Relaxed structures: Ti2CN

One point defect at a time was put into strained Ti2CN: N vacancy; Ti vacancy (next to 4 C and 2 N). The perfect cell has 32 atoms. Its lattice was held, and the atoms relaxed.

Ti2CN (P4/mmm), under +1% of biaxial strain in the (001) plane, relaxed in PBEsol (VASP):
{"group": "P4/mmm", "cell": {"a": 3.033, "c": 4.234}, "sites": [["C", "1c", 0.5, 0.5, 0], ["N", "1b", 0, 0, 0.5], ["Ti", "1a", 0, 0, 0], ["Ti", "1d", 0.5, 0.5, 0.5]]}

A neutral N vacancy in Ti2CN (P4/mmm), under +1% of biaxial strain in the (001) plane, 32-atom cell, relaxed in PBEsol (VASP):
{"group": "I4/mmm", "cell": {"a": 8.577, "c": 8.469}, "sites": [["C", "16n", 0, 0.2483, 0.2516], ["N", "2a", 0, 0, 0], ["N", "4c", 0, 0.5, 0], ["N", "8h", 0.2491, 0.2491, 0.5], ["Ti", "4d", 0, 0.5, 0.25], ["Ti", "4e", 0, 0, 0.2371], ["Ti", "8f", 0.25, 0.25, 0.25], ["Ti", "8i", 0, 0.252, 0], ["Ti", "8j", 0, 0.2627, 0.5]]}

A neutral Ti vacancy (next to 4 C and 2 N) in Ti2CN (P4/mmm), under +1% of biaxial strain in the (001) plane, 32-atom cell, relaxed in PBEsol (VASP):
{"group": "I4/mmm", "cell": {"a": 8.577, "c": 8.469}, "sites": [["C", "8i", 0, 0.2558, 0], ["C", "8j", 0, 0.2498, 0.5], ["N", "4d", 0, 0.5, 0.25], ["N", "4e", 0, 0, 0.2583], ["N", "8f", 0.25, 0.25, 0.25], ["Ti", "2b", 0, 0, 0.5], ["Ti", "4c", 0, 0.5, 0], ["Ti", "8h", 0.2481, 0.2481, 0], ["Ti", "16n", 0, 0.2461, 0.2464]]}
